Relaxed structures from a DFT study of Hf on B's site in BN (P63/mmc)

They can include metastable forms and reference structures, such as a clean host or a free molecule. Learned potentials proposed many of the starting structures, and made any amorphous part.

A periodic cell (B47HfN48, charge +1), relaxed in r2SCAN+rVV10:
96
Lattice="3.7508 -6.4965 6.5286 -7.5016 0 6.5286 -5.001 -8.662 0" pbc="T T T"
N -5.009 -5.631 1.636
B -3.707 -9.433 1.735
N -6.381 -8.005 1.669
N -3.621 -8.015 1.685
B -2.436 -7.232 1.736
N -2.5 -5.778 1.696
B -1.245 -5.053 1.674
B -3.737 -5.006 1.733
N -1.249 -3.611 1.689
B 0.001 -2.891 1.669
N 0 -1.442 1.695
B -1.288 -0.758 1.747
N -3.747 -3.581 1.776
B -2.5 -2.889 1.756
N -2.527 -1.463 1.781
B -3.761 -12.265 4.81
N -2.501 -11.548 4.792
N 1.249 -5.052 4.789
N -5 -11.549 4.89
B -7.497 -10.108 4.935
B -5.001 -10.103 4.913
B -2.503 -10.094 4.871
N -8.751 -9.384 4.912
N -6.25 -9.384 4.933
N -3.75 -9.383 4.912
N -1.25 -9.383 4.896
B -8.74 -7.945 4.876
B -6.247 -7.94 4.929
B -3.753 -7.936 4.928
B -1.255 -7.937 4.92
N -7.501 -7.218 4.909
N -5.001 -7.218 4.942
N -2.5 -7.218 4.93
N 0 -7.217 4.895
B -7.498 -5.776 4.903
B -5.001 -5.777 4.931
B -2.504 -5.775 4.935
B -0.012 -5.777 4.869
N -6.252 -5.052 4.92
N -3.751 -5.053 4.939
N -1.25 -5.053 4.918
B -6.25 -3.612 4.91
B -3.749 -3.611 4.939
B -1.252 -3.61 4.923
N -5.001 -2.887 4.926
N -2.499 -2.888 4.945
B -4.991 -1.451 4.883
Hf -1.235 -13.739 7.088
B -5.003 -7.212 8.137
N -5.009 -5.772 8.138
B -6.255 -5.052 8.143
B -3.761 -5.057 8.129
B -3.818 -13.721 8.25
N -6.256 -12.27 8.159
N -3.757 -12.268 8.2
B -7.5 -11.552 8.152
B -5.01 -11.544 8.174
B -2.527 -11.49 8.241
N -7.491 -10.113 8.169
N -5.005 -10.104 8.167
B -8.73 -9.395 8.232
B -6.248 -9.383 8.159
B -3.769 -9.361 8.198
N -6.239 -7.941 8.159
N -3.76 -7.926 8.16
N -1.266 -7.934 8.229
B -7.475 -7.217 8.196
B -2.511 -7.215 8.177
N -7.499 -5.773 8.171
N -2.52 -5.776 8.159
B -1.28 -5.049 8.187
N -6.253 -3.613 8.164
N -3.745 -3.621 8.152
B -4.992 -2.91 8.182
N -9.97 -10.144 8.259
N -2.524 -10.063 8.268
B -1.258 -9.369 8.27
N -8.703 -7.95 8.264
B -0.021 -7.221 8.27
N -0.051 -5.777 8.264
B -7.471 -14.454 11.22
B -8.753 -12.236 11.219
B -5.032 -5.79 11.215
N -8.752 -13.715 11.256
N -6.25 -13.714 11.325
B -6.242 -12.265 11.336
N -7.501 -11.547 11.316
B -3.751 -7.951 11.339
N -5.002 -7.218 11.319
N -2.5 -7.219 11.328
N -5.002 -11.549 11.404
B -7.503 -10.095 11.391
B -5.002 -10.105 11.41
N -6.252 -9.382 11.416
N -3.752 -9.383 11.41
B -6.261 -7.944 11.391

A periodic cell (B47HfN48, charge +1), relaxed in HSE06:
96
Lattice="3.7508 -6.4965 6.5286 -7.5016 0 6.5286 -5.001 -8.662 0" pbc="T T T"
B -3.704 -9.437 1.543
B -3.737 -5.001 1.548
N -3.749 -3.579 1.508
B -2.502 -2.889 1.52
N -2.527 -1.465 1.489
B -1.29 -0.762 1.516
N -6.391 -8.011 1.584
N -3.611 -8.022 1.609
B -2.432 -7.232 1.555
N -2.5 -5.776 1.59
N -5.011 -5.622 1.631
B -1.246 -5.051 1.605
N -1.25 -3.61 1.584
B 0.001 -2.894 1.597
N 0.001 -1.445 1.573
Hf -5.006 -7.239 2.693
B -3.749 -12.274 4.887
N -2.5 -11.55 4.883
N -5.002 -11.548 4.911
B -7.512 -10.109 4.925
B -2.489 -10.114 4.917
N -8.752 -9.383 4.893
N -1.248 -9.385 4.885
B -8.763 -7.943 4.919
B -1.238 -7.946 4.909
N 0 -7.218 4.866
B 0.002 -5.775 4.88
N -1.252 -5.052 4.906
N 1.25 -5.052 4.869
B -6.254 -3.596 4.921
B -3.753 -3.597 4.928
B -1.251 -3.608 4.907
N -5.002 -2.886 4.897
N -2.502 -2.886 4.902
B -5.006 -1.44 4.876
B -5 -10.116 4.976
N -6.252 -9.383 4.988
N -3.749 -9.384 4.985
N -7.502 -7.218 4.988
N -5 -7.217 5.043
N -2.499 -7.218 4.985
B -7.511 -5.768 4.977
B -2.492 -5.769 4.975
N -6.252 -5.05 4.995
N -3.751 -5.05 4.995
B -6.281 -7.956 5.087
B -3.72 -7.957 5.084
B -5.002 -5.739 5.088
B -0.02 -7.221 8.046
N -0.053 -5.777 8.047
B -3.823 -13.722 8.061
N -6.257 -12.272 8.149
N -3.762 -12.267 8.119
B -5.014 -11.544 8.143
B -2.531 -11.488 8.085
N -9.969 -10.146 8.069
N -7.491 -10.113 8.15
N -2.526 -10.062 8.066
B -8.731 -9.397 8.098
B -3.769 -9.36 8.127
B -1.26 -9.367 8.06
N -8.702 -7.95 8.079
N -1.265 -7.933 8.09
B -7.475 -7.218 8.139
B -2.51 -7.213 8.137
B -1.283 -5.051 8.117
B -4.987 -2.913 8.131
B -7.501 -11.554 8.159
N -5.005 -10.102 8.155
B -6.25 -9.385 8.163
N -6.238 -7.941 8.16
N -3.761 -7.925 8.15
B -5.002 -7.208 8.18
N -7.5 -5.775 8.161
N -5.01 -5.77 8.178
N -2.52 -5.776 8.154
B -3.759 -5.057 8.178
B -6.257 -5.049 8.175
N -6.251 -3.611 8.155
N -3.744 -3.623 8.163
B -7.505 -14.436 11.39
N -8.751 -13.715 11.378
N -6.251 -13.715 11.41
B -8.749 -12.276 11.393
B -6.253 -12.272 11.409
N -7.5 -11.551 11.393
N -4.999 -11.55 11.432
B -7.497 -10.109 11.392
B -5.001 -10.104 11.404
N -6.249 -9.384 11.38
N -3.75 -9.383 11.404
B -6.249 -7.941 11.382
B -3.752 -7.937 11.385
N -5.001 -7.218 11.38
N -2.5 -7.218 11.388
B -4.999 -5.774 11.385

A periodic cell (B47HfN48, net moment 1 μB), relaxed in HSE06:
96
Lattice="3.7508 -6.4965 6.5286 -7.5016 0 6.5286 -5.001 -8.662 0" pbc="T T T"
B -3.699 -9.44 1.738
N -6.361 -7.993 1.739
N -3.614 -8.036 1.692
B -2.444 -7.244 1.719
N -2.505 -5.782 1.664
B -1.252 -5.057 1.664
B -3.748 -5.005 1.673
N -1.251 -3.613 1.685
B -2.5 -2.884 1.748
B 0 -2.892 1.67
N 0.003 -1.447 1.7
N -3.747 -3.577 1.755
N -2.522 -1.459 1.782
B -1.283 -0.739 1.766
B -3.765 -12.275 4.824
N -2.502 -11.549 4.791
N 1.234 -5.045 4.844
N -5.006 -11.545 4.876
B -7.5 -10.106 4.918
B -5.003 -10.103 4.896
B -2.502 -10.102 4.858
N -8.754 -9.382 4.897
N -6.252 -9.383 4.918
N -3.751 -9.384 4.896
N -1.251 -9.384 4.878
B -8.741 -7.942 4.859
B -6.247 -7.939 4.907
B -3.752 -7.939 4.908
B -1.25 -7.937 4.905
N -7.5 -7.218 4.897
N -5 -7.219 4.924
N -2.501 -7.218 4.915
N -0.001 -7.218 4.904
B -7.498 -5.776 4.884
B -5.001 -5.778 4.914
B -2.504 -5.774 4.915
B -0.005 -5.771 4.884
N -6.251 -5.054 4.902
N -3.753 -5.052 4.92
N -1.257 -5.051 4.904
B -6.251 -3.613 4.89
B -3.752 -3.61 4.922
B -1.254 -3.609 4.905
N -5.003 -2.885 4.911
N -2.503 -2.885 4.928
B -4.999 -1.446 4.876
Hf -1.225 -13.768 7.016
N -1.268 -12.104 8.053
B -7.496 -11.556 8.147
N -5.008 -5.772 8.136
B -3.758 -5.061 8.136
N -3.742 -3.626 8.146
N -6.253 -12.272 8.153
N -3.758 -12.263 8.176
B -5.004 -11.546 8.162
B -2.526 -11.483 8.184
N -9.962 -10.155 8.249
N -7.486 -10.116 8.164
N -5.003 -10.101 8.163
B -8.728 -9.401 8.223
B -6.245 -9.384 8.159
B -3.768 -9.357 8.198
N -8.702 -7.954 8.249
N -6.238 -7.941 8.161
N -3.759 -7.923 8.169
N -1.263 -7.929 8.229
B -7.476 -7.221 8.194
B -5.002 -7.209 8.153
B -2.509 -7.213 8.18
N -7.501 -5.777 8.175
N -2.513 -5.775 8.16
B -6.256 -5.054 8.159
B -1.27 -5.052 8.182
N -6.251 -3.615 8.167
B -4.987 -2.917 8.182
B -3.795 -13.725 8.252
N -2.525 -10.055 8.252
B -1.257 -9.364 8.256
B -0.014 -7.217 8.267
N -0.042 -5.775 8.259
B -7.476 -14.444 11.2
N -8.736 -13.705 11.213
B -8.748 -12.245 11.207
N -6.244 -13.712 11.302
B -6.241 -12.264 11.312
N -7.495 -11.545 11.288
B -3.763 -7.952 11.344
N -2.503 -7.216 11.334
N -4.998 -11.55 11.383
B -7.501 -10.098 11.368
B -5.002 -10.107 11.39
N -6.252 -9.389 11.394
N -3.75 -9.39 11.39
B -6.252 -7.944 11.393
N -5.003 -7.241 11.351
B -5.008 -5.782 11.468

A periodic cell (B47HfN48, charge -1, net moment 2 μB), relaxed in HSE06:
96
Lattice="3.7508 -6.4965 6.5286 -7.5016 0 6.5286 -5.001 -8.662 0" pbc="T T T"
N -6.384 -8.013 1.593
N -5.006 -5.613 1.555
B -3.704 -9.414 1.727
N -3.624 -8.015 1.718
B -2.453 -7.244 1.728
N -2.497 -5.776 1.678
B -1.25 -5.056 1.671
B -3.751 -5.008 1.696
N -1.248 -3.611 1.693
B 0.003 -2.887 1.668
N 0.003 -1.447 1.679
B -1.288 -0.743 1.707
N -3.746 -3.577 1.787
B -2.501 -2.887 1.762
N -2.525 -1.465 1.78
B -3.765 -12.263 4.822
N -2.518 -11.54 4.81
N 1.233 -5.043 4.81
N -5.012 -11.542 4.877
B -7.507 -10.101 4.914
B -5.007 -10.099 4.895
B -2.507 -10.105 4.868
N -8.755 -9.382 4.897
N -6.255 -9.38 4.912
N -3.756 -9.38 4.898
N -1.251 -9.384 4.892
B -8.75 -7.933 4.856
B -6.249 -7.936 4.898
B -3.752 -7.938 4.902
B -1.248 -7.942 4.907
N -7.496 -7.216 4.883
N -4.999 -7.218 4.92
N -2.499 -7.218 4.918
N 0 -7.217 4.894
B -7.495 -5.775 4.876
B -4.999 -5.779 4.91
B -2.501 -5.776 4.918
B -0.003 -5.77 4.873
N -6.246 -5.056 4.903
N -3.75 -5.054 4.924
N -1.256 -5.05 4.907
B -6.249 -3.615 4.889
B -3.752 -3.612 4.922
B -1.257 -3.606 4.905
N -5 -2.893 4.906
N -2.505 -2.885 4.928
B -5.007 -1.449 4.868
Hf -1.208 -13.753 6.941
N -5.007 -5.773 8.139
B -3.757 -5.057 8.148
N -3.741 -3.622 8.146
B -3.798 -13.734 8.195
N -6.253 -12.273 8.161
N -3.756 -12.269 8.157
B -7.496 -11.555 8.159
B -5 -11.55 8.164
B -2.51 -11.496 8.188
N -9.966 -10.145 8.245
N -7.486 -10.114 8.168
N -5.001 -10.104 8.169
B -8.73 -9.396 8.223
B -6.244 -9.385 8.164
B -3.764 -9.361 8.207
N -6.237 -7.942 8.16
N -3.758 -7.925 8.176
N -1.264 -7.932 8.242
B -7.478 -7.221 8.193
B -5 -7.211 8.155
B -2.508 -7.212 8.196
N -7.497 -5.777 8.176
N -2.517 -5.775 8.162
B -6.254 -5.052 8.16
B -1.276 -5.054 8.198
N -6.248 -3.613 8.169
B -4.986 -2.909 8.186
N -2.523 -10.06 8.268
B -1.257 -9.367 8.277
N -8.701 -7.951 8.251
B -0.016 -7.22 8.27
N -0.049 -5.778 8.255
N -8.758 -13.71 11.146
N -6.231 -13.702 11.323
B -8.752 -12.267 11.319
B -6.237 -12.266 11.33
N -7.486 -11.541 11.327
B -3.748 -7.956 11.336
N -5 -7.237 11.329
N -2.501 -7.243 11.326
B -5.005 -5.777 11.329
B -7.497 -14.44 11.374
N -4.99 -11.547 11.378
B -7.497 -10.108 11.389
B -4.998 -10.108 11.391
N -6.248 -9.386 11.403
N -3.748 -9.395 11.388
B -6.247 -7.944 11.39

A periodic cell (B47HfN48, charge -2, net moment 1 μB), relaxed in HSE06:
96
Lattice="3.7508 -6.4965 6.5286 -7.5016 0 6.5286 -5.001 -8.662 0" pbc="T T T"
B -0.002 -2.877 1.649
B -1.296 -0.744 1.595
B -1.262 -5.057 1.685
N -1.253 -3.611 1.668
B -2.512 -2.895 1.724
N -2.533 -1.469 1.712
N 0.001 -1.435 1.655
B -3.704 -9.395 1.792
N -2.505 -5.781 1.801
N -3.754 -3.588 1.784
B -2.448 -7.252 1.879
B -3.78 -5.028 1.893
N -3.616 -8.008 1.983
N -5.016 -5.676 2.027
B -3.757 -12.25 4.834
B -8.768 -7.924 4.833
B -7.508 -5.769 4.846
N 1.227 -5.046 4.815
N -5.026 -11.541 4.857
N -2.537 -11.529 4.868
B -7.521 -10.099 4.897
B -5.02 -10.099 4.878
B -2.523 -10.114 4.876
N -8.767 -9.38 4.882
N -6.271 -9.378 4.89
N -3.774 -9.376 4.889
N -1.261 -9.381 4.89
B -6.263 -7.933 4.883
B -3.768 -7.938 4.895
B -1.26 -7.948 4.907
N -7.508 -7.212 4.85
N -5.015 -7.217 4.929
N -2.511 -7.218 4.935
N -0.01 -7.217 4.874
B -5.011 -5.778 4.899
B -2.511 -5.778 4.936
B -0.008 -5.77 4.872
N -6.259 -5.053 4.911
N -3.759 -5.054 4.947
N -1.265 -5.05 4.917
B -6.26 -3.614 4.883
B -3.763 -3.614 4.927
B -1.265 -3.605 4.899
N -5.009 -2.894 4.899
N -2.517 -2.884 4.92
B -5.018 -1.449 4.86
B -1.242 -12.251 5.188
Hf -1.089 -13.645 7.071
N -2.674 -14.524 7.902
B -3.813 -13.737 8.112
N -6.255 -12.274 8.143
B -4.995 -11.556 8.149
N -7.486 -10.113 8.142
N -5 -10.108 8.136
B -6.243 -9.387 8.133
N -6.237 -7.941 8.123
N -3.76 -7.932 8.14
B -5 -7.211 8.129
N -5.012 -5.771 8.138
N -3.745 -3.62 8.147
N -3.754 -12.276 8.17
B -7.498 -11.555 8.159
N -9.969 -10.138 8.235
N -2.52 -10.079 8.236
B -8.73 -9.394 8.214
B -3.757 -9.373 8.159
N -1.27 -7.94 8.205
B -7.478 -7.219 8.174
B -2.512 -7.216 8.177
B -0.024 -7.225 8.219
N -7.503 -5.773 8.164
N -2.523 -5.777 8.169
N -0.059 -5.784 8.219
B -3.761 -5.054 8.16
B -1.282 -5.054 8.193
B -6.26 -5.047 8.151
N -6.252 -3.608 8.165
B -4.988 -2.902 8.19
B -2.487 -11.526 8.312
B -1.261 -9.38 8.251
N -8.695 -7.951 8.254
N -8.782 -13.724 11.291
N -6.243 -13.696 11.314
B -6.259 -12.25 11.277
N -7.483 -11.525 11.283
N -4.995 -11.539 11.314
B -7.503 -10.116 11.331
B -5.007 -10.103 11.335
N -6.253 -9.376 11.327
B -6.257 -7.94 11.349
B -3.754 -7.947 11.322
N -5.011 -7.228 11.302
N -2.508 -7.244 11.333
B -5.011 -5.772 11.287
N -3.755 -9.389 11.362
B -7.51 -14.439 11.476

A periodic cell (B47HfN48, charge -3), relaxed in HSE06:
96
Lattice="3.7508 -6.4965 6.5286 -7.5016 0 6.5286 -5.001 -8.662 0" pbc="T T T"
B -0.001 -2.874 1.639
B -1.293 -0.748 1.6
B -1.269 -5.063 1.687
N -1.253 -3.614 1.653
B -2.513 -2.898 1.694
N -2.533 -1.474 1.681
N 0.002 -1.436 1.666
B -3.706 -9.365 1.793
N -2.509 -5.783 1.848
N -3.753 -3.589 1.75
B -2.471 -7.263 1.938
B -3.784 -5.025 1.947
N -3.632 -8.008 2.161
N -5.01 -5.659 2.168
B -3.761 -12.251 4.841
B -8.775 -7.917 4.799
N -7.503 -7.211 4.805
B -7.508 -5.77 4.812
N 1.224 -5.045 4.828
B -5.027 -1.448 4.844
N -5.03 -11.54 4.857
N -2.543 -11.528 4.876
B -7.528 -10.096 4.881
B -5.022 -10.097 4.87
B -2.528 -10.113 4.88
N -8.767 -9.38 4.87
N -6.273 -9.378 4.869
N -3.778 -9.377 4.891
N -1.264 -9.383 4.892
B -6.262 -7.931 4.852
B -3.769 -7.937 4.857
B -1.26 -7.949 4.909
N -5.016 -7.217 4.909
N -2.51 -7.218 4.935
N -0.012 -7.216 4.877
B -5.012 -5.78 4.855
B -2.511 -5.779 4.934
B -0.007 -5.768 4.876
N -6.259 -5.053 4.889
N -3.758 -5.055 4.937
N -1.266 -5.05 4.917
B -6.261 -3.615 4.854
B -3.765 -3.615 4.908
B -1.268 -3.604 4.894
N -5.008 -2.901 4.863
N -2.518 -2.885 4.907
B -1.253 -12.249 5.225
Hf -1.066 -13.61 7.144
N -2.663 -14.528 7.944
B -3.802 -13.741 8.124
N -6.252 -12.276 8.13
B -7.496 -11.555 8.14
B -4.987 -11.561 8.143
N -7.486 -10.113 8.121
N -4.998 -10.11 8.118
B -6.242 -9.389 8.115
B -3.752 -9.378 8.132
N -6.241 -7.943 8.107
N -3.76 -7.935 8.123
B -5.002 -7.214 8.117
N -5.012 -5.773 8.134
B -6.261 -5.048 8.142
N -6.252 -3.609 8.149
N -3.746 -3.616 8.131
N -3.746 -12.278 8.183
N -9.974 -10.128 8.189
N -2.514 -10.082 8.196
B -8.735 -9.392 8.187
B -1.258 -9.38 8.217
N -8.709 -7.951 8.247
N -1.271 -7.939 8.174
B -7.489 -7.223 8.163
B -2.514 -7.215 8.168
B -0.023 -7.227 8.191
N -7.506 -5.776 8.159
N -2.524 -5.775 8.161
N -0.056 -5.786 8.198
B -3.762 -5.053 8.156
B -1.28 -5.057 8.189
B -4.991 -2.892 8.16
B -2.467 -11.532 8.327
N -6.234 -13.695 11.306
B -6.259 -12.266 11.266
N -7.486 -11.529 11.311
N -4.994 -11.539 11.282
B -7.504 -10.122 11.336
B -5.007 -10.104 11.307
N -6.255 -9.376 11.313
N -3.755 -9.392 11.328
B -3.742 -7.942 11.32
N -5.011 -7.226 11.324
B -4.999 -5.763 11.332
N -8.782 -13.724 11.388
B -6.252 -7.938 11.35
N -2.507 -7.253 11.353
B -7.487 -14.447 11.746

A periodic cell (B47HfN48, charge -2, net moment 3 μB), relaxed in HSE06:
96
Lattice="3.7508 -6.4965 6.5286 -7.5016 0 6.5286 -5.001 -8.662 0" pbc="T T T"
Hf -4.639 -7.004 0.684
B -1.273 -0.719 1.54
N -1.269 -3.625 1.643
B -0.015 -2.888 1.636
N -2.519 -1.45 1.645
B -1.285 -5.072 1.672
B -2.513 -2.879 1.683
N -0.011 -1.456 1.657
B -3.723 -9.408 1.794
N -2.541 -5.802 1.817
N -3.755 -3.566 1.756
B -2.466 -7.284 1.915
B -3.791 -5.001 1.939
N -3.624 -8.056 2.144
N -5.039 -5.623 2.167
B -8.762 -7.928 4.806
N -7.506 -7.214 4.835
B -7.507 -5.771 4.846
N 1.226 -5.049 4.839
B -3.769 -12.26 4.852
N -5.026 -11.545 4.876
N -2.539 -11.533 4.854
B -7.522 -10.1 4.884
B -5.021 -10.101 4.893
B -2.527 -10.105 4.888
N -8.767 -9.38 4.863
N -6.27 -9.38 4.885
N -3.775 -9.382 4.926
N -1.264 -9.385 4.892
B -6.261 -7.935 4.879
B -3.77 -7.939 4.899
B -1.264 -7.945 4.916
N -5.016 -7.218 4.936
N -0.014 -7.218 4.888
B -5.015 -5.779 4.9
B -2.515 -5.779 4.944
B -0.015 -5.773 4.883
N -6.263 -5.052 4.929
N -1.267 -5.052 4.916
B -6.263 -3.614 4.896
B -3.765 -3.615 4.923
B -1.269 -3.607 4.901
N -5.011 -2.896 4.896
N -2.517 -2.885 4.911
B -5.019 -1.45 4.86
N -2.512 -7.219 4.951
N -3.761 -5.055 4.957
N -2.595 -14.488 7.833
B -3.765 -13.734 8.065
N -6.254 -12.279 8.117
B -7.499 -11.563 8.119
B -4.994 -11.56 8.146
N -7.491 -10.123 8.115
N -5.003 -10.108 8.134
B -6.247 -9.394 8.118
B -3.76 -9.37 8.147
N -6.242 -7.948 8.112
N -3.762 -7.928 8.131
B -5.006 -7.215 8.121
N -5.017 -5.775 8.134
N -2.517 -5.777 8.148
B -6.272 -5.056 8.14
B -3.762 -5.061 8.135
N -6.262 -3.621 8.148
N -3.748 -3.627 8.118
B -4.997 -2.909 8.14
N -3.759 -12.275 8.185
N -9.977 -10.15 8.173
N -2.524 -10.067 8.216
B -8.74 -9.408 8.177
B -1.263 -9.367 8.229
N -8.704 -7.968 8.236
N -1.265 -7.928 8.168
B -7.491 -7.233 8.16
B -2.51 -7.214 8.155
B -0.011 -7.216 8.161
N -7.522 -5.785 8.155
N -0.031 -5.778 8.156
B -1.265 -5.058 8.157
B -2.504 -11.518 8.351
N -6.241 -13.698 11.294
B -6.251 -12.262 11.271
N -7.492 -11.534 11.3
N -4.999 -11.54 11.32
B -7.508 -10.109 11.349
B -5.009 -10.103 11.349
N -6.259 -9.379 11.35
N -5.014 -7.224 11.35
N -8.781 -13.723 11.428
N -3.76 -9.388 11.382
B -6.261 -7.939 11.375
B -3.754 -7.945 11.36
N -2.509 -7.244 11.363
B -5.022 -5.777 11.383
B -7.492 -14.447 11.545
B -8.765 -12.246 11.546

A periodic cell (B47HfN48, charge +1), relaxed in DD-RSH-CAM:
96
Lattice="3.7508 -6.4965 6.5286 -7.5016 0 6.5286 -5.001 -8.662 0" pbc="T T T"
B -3.699 -9.44 1.541
B -2.427 -7.235 1.549
B -3.736 -4.995 1.544
N -3.748 -3.575 1.514
B -2.502 -2.888 1.527
N -2.53 -1.466 1.502
B -1.294 -0.766 1.521
N -6.401 -8.017 1.584
N -3.601 -8.027 1.598
N -2.499 -5.777 1.587
N -5.011 -5.609 1.621
B -1.245 -5.052 1.6
N -1.25 -3.611 1.583
B 0.002 -2.895 1.595
N 0.002 -1.446 1.576
Hf -4.998 -7.24 2.668
B -3.749 -12.274 4.896
N -2.5 -11.55 4.893
N -5.002 -11.547 4.919
B -7.513 -10.11 4.931
B -2.488 -10.115 4.921
N -8.753 -9.383 4.906
N -1.248 -9.385 4.895
B -8.764 -7.944 4.924
B -1.237 -7.946 4.915
N 0 -7.218 4.879
B 0.002 -5.774 4.89
N -1.253 -5.052 4.914
N 1.249 -5.052 4.88
B -6.255 -3.595 4.923
B -3.753 -3.596 4.933
B -1.251 -3.608 4.915
N -5.002 -2.886 4.907
N -2.502 -2.886 4.914
B -5.007 -1.44 4.89
B -5 -10.115 4.972
N -6.252 -9.383 4.983
N -3.748 -9.384 4.979
N -7.501 -7.219 4.981
N -5.001 -7.217 5.011
N -2.499 -7.219 4.978
B -7.511 -5.769 4.97
B -2.492 -5.769 4.971
N -6.251 -5.05 4.984
N -3.751 -5.05 4.986
B -6.283 -7.958 5.074
B -3.718 -7.959 5.071
B -5.002 -5.736 5.073
B -3.828 -13.724 8.065
N -6.258 -12.272 8.144
N -3.762 -12.267 8.12
B -5.014 -11.544 8.14
B -2.533 -11.482 8.082
N -9.967 -10.149 8.074
N -7.49 -10.114 8.143
N -5.005 -10.101 8.146
N -2.527 -10.059 8.067
B -8.729 -9.399 8.1
B -3.77 -9.358 8.12
B -1.261 -9.363 8.065
N -8.698 -7.951 8.08
N -6.237 -7.941 8.145
N -3.763 -7.924 8.135
N -1.268 -7.931 8.09
B -7.474 -7.219 8.131
B -2.513 -7.211 8.129
B -0.023 -7.221 8.056
N -7.499 -5.776 8.147
N -2.521 -5.776 8.143
N -0.057 -5.777 8.057
B -1.285 -5.051 8.116
N -6.25 -3.612 8.146
B -4.986 -2.914 8.127
B -7.5 -11.555 8.152
B -6.249 -9.386 8.153
B -5.003 -7.208 8.165
N -5.01 -5.77 8.159
B -3.759 -5.057 8.164
B -6.257 -5.05 8.161
N -3.744 -3.623 8.153
B -7.506 -14.435 11.403
N -8.752 -13.715 11.387
N -6.251 -13.715 11.42
B -8.749 -12.276 11.405
B -6.253 -12.272 11.418
N -7.5 -11.551 11.405
N -4.998 -11.55 11.437
B -7.496 -10.109 11.404
B -5.002 -10.104 11.413
N -6.249 -9.384 11.394
N -3.751 -9.383 11.413
B -6.248 -7.94 11.395
B -3.752 -7.937 11.398
N -5.001 -7.218 11.392
N -2.501 -7.217 11.402
B -4.999 -5.774 11.398

A periodic cell (B47HfN48, net moment 1 μB), relaxed in DD-RSH-CAM:
96
Lattice="3.7508 -6.4965 6.5286 -7.5016 0 6.5286 -5.001 -8.662 0" pbc="T T T"
B -3.693 -9.445 1.727
N -3.601 -8.044 1.662
B -2.438 -7.247 1.703
N -2.505 -5.782 1.654
B -1.252 -5.057 1.659
B -3.75 -5.003 1.671
N -3.746 -3.577 1.739
N -1.251 -3.613 1.681
B -2.501 -2.885 1.735
B 0 -2.892 1.671
N 0.004 -1.447 1.702
N -6.372 -7.997 1.783
N -2.523 -1.463 1.772
B -1.288 -0.741 1.778
B -3.765 -12.275 4.827
N -2.5 -11.55 4.8
N 1.232 -5.044 4.843
N -5.006 -11.547 4.871
B -7.5 -10.107 4.907
B -5.003 -10.105 4.889
B -2.503 -10.101 4.853
N -8.752 -9.383 4.889
N -6.252 -9.384 4.909
N -3.751 -9.384 4.887
N -1.251 -9.384 4.867
B -8.738 -7.943 4.855
B -6.246 -7.94 4.897
B -3.753 -7.939 4.898
B -1.251 -7.936 4.891
N -7.498 -7.218 4.891
N -5 -7.218 4.919
N -2.502 -7.218 4.903
N -0.002 -7.218 4.89
B -7.498 -5.776 4.878
B -5.001 -5.779 4.906
B -2.504 -5.774 4.905
B -0.006 -5.77 4.876
N -6.251 -5.054 4.895
N -3.754 -5.053 4.911
N -1.257 -5.051 4.894
B -6.252 -3.613 4.882
B -3.752 -3.61 4.911
B -1.255 -3.61 4.896
N -5.003 -2.886 4.901
N -2.504 -2.887 4.917
B -4.997 -1.447 4.87
Hf -1.26 -13.774 7.057
N -1.272 -12.097 8.07
N -5.01 -5.77 8.147
N -6.252 -12.272 8.163
N -3.758 -12.264 8.19
B -7.494 -11.555 8.158
B -5.004 -11.544 8.169
B -2.529 -11.476 8.196
N -9.958 -10.159 8.245
N -7.485 -10.115 8.168
N -5.001 -10.1 8.166
N -2.528 -10.049 8.247
B -8.726 -9.401 8.217
B -6.243 -9.384 8.163
B -3.768 -9.351 8.198
B -1.257 -9.364 8.246
N -8.696 -7.954 8.237
N -6.234 -7.941 8.164
N -3.759 -7.919 8.174
N -1.26 -7.93 8.226
B -7.472 -7.221 8.191
B -5.001 -7.206 8.159
B -2.506 -7.214 8.185
N -7.502 -5.777 8.174
N -2.516 -5.776 8.172
B -6.258 -5.053 8.165
B -3.759 -5.062 8.151
B -1.275 -5.052 8.191
N -6.249 -3.614 8.173
N -3.738 -3.627 8.162
B -4.983 -2.92 8.189
B -3.802 -13.728 8.274
B -0.013 -7.217 8.263
N -0.048 -5.775 8.261
B -7.472 -14.443 11.225
B -8.745 -12.243 11.23
N -8.731 -13.703 11.262
N -6.241 -13.712 11.311
B -6.241 -12.264 11.316
N -7.494 -11.542 11.297
B -3.762 -7.951 11.346
N -2.502 -7.215 11.342
N -4.998 -11.55 11.379
B -7.5 -10.095 11.362
B -5.001 -10.106 11.382
N -6.251 -9.387 11.383
N -3.75 -9.389 11.384
B -6.252 -7.943 11.385
N -5.003 -7.241 11.352
B -5.011 -5.784 11.483
